Computed properties of VCrFeSi (F-43m)

The starting structure is a calculated one from the Open Quantum Materials Database.

PBEsol: plane-wave DFT (GPAW), gave the structure
SevenNet-0: machine-learned potential, relaxed for itself
rMS-RPBEl: meta-GGA DFT (VASP), at the PBEsol geometry

Computing times, on virtual CPUs of a shared Intel Xeon server
Method | k-points | One run
PBEsol (GPAW) | 11×11×11 | 2.6 min on 2 CPUs
r2SCAN (VASP) | 11×11×11 | not given
rMS-RPBEl (VASP) | 11×11×11 | not given
r2SCAN+SOC (VASP) | 11×11×11 | not given
SevenNet-0 | n/a | under 1 s on 1 CPU
PBEsol+DMFT (w2dynamics) | 10×10×10 | not given
One run is the wall time to compute the 4-atom cell from scratch, at fixed geometry with those k-points, plus any analysis of its bands, orbitals and charges, which differs between methods. DMFT's k-points and times are for primitive cells, which can have fewer atoms, and one run covers its bands and all the iterations of its loop.

The Fermi velocity is from interpolated bands, which at times puts it 10 to 20% too low. rMS-RPBEl is a regularised meta-GGA “made simple”, meant for molecules on metals. The density of states is a broadened average over interpolated bands, and can be 20% or more from the value at the Fermi level itself. Bulk VCrFeSi was computed with parallel spins. At its relaxed geometry under PBEsol, the lower of two antiparallel starts ends within 15 meV per magnetic atom, so the true order is left open.

The crystal is cubic (F-43m). Its primitive cell in fractional coordinates:
a, b, c = 3.993, 3.993, 3.993 Å; α, β, γ = 60°, 60°, 60°
Si 0.5 0.5 0.5
V 0 0 0
Cr 0.75 0.75 0.75
Fe 0.25 0.25 0.25

At 0 K, PBEsol finds no imaginary vibration at the zone centre, though SevenNet-0 finds it unstable, with imaginary vibration at the zone centre (down to 59i cm⁻¹).

Formation energy (eV/atom): PBEsol gives −0.439, SevenNet-0 gives −0.478
Spin moment per atom (μB): PBEsol gives 0.23, rMS-RPBEl gives 0.25
Volume per atom (Å³): PBEsol gives 11.26, SevenNet-0 gives 11.42
Bulk modulus (GPa): PBEsol gives 251
Density of states at E_F (states/eV per atom): PBEsol gives 0.76, rMS-RPBEl gives 0.54
Shear modulus (GPa): PBEsol gives 124
Debye temperature from elasticity (K): PBEsol gives 629
Highest phonon at Γ (cm⁻¹): PBEsol gives 366, SevenNet-0 gives 260
Mean Fermi velocity (10⁵ m/s): PBEsol gives 2.0, rMS-RPBEl gives 2.3

It has no band gap in PBEsol, and the states at the Fermi level are mainly Cr d and Fe d. Dynamical mean-field theory (PBEsol+DMFT in w2dynamics; U = 4.5 eV and J = 0.7 eV on Cr d; U = 6.6 eV and J = 0.82 eV on Fe d; U = 4.9 eV and J = 0.64 eV on V d) describes the paramagnet at 600 K. Such results depend on U and J. The paramagnet is a Fermi liquid. It has a mass enhancement of 1.4 and no large unscreened d moment.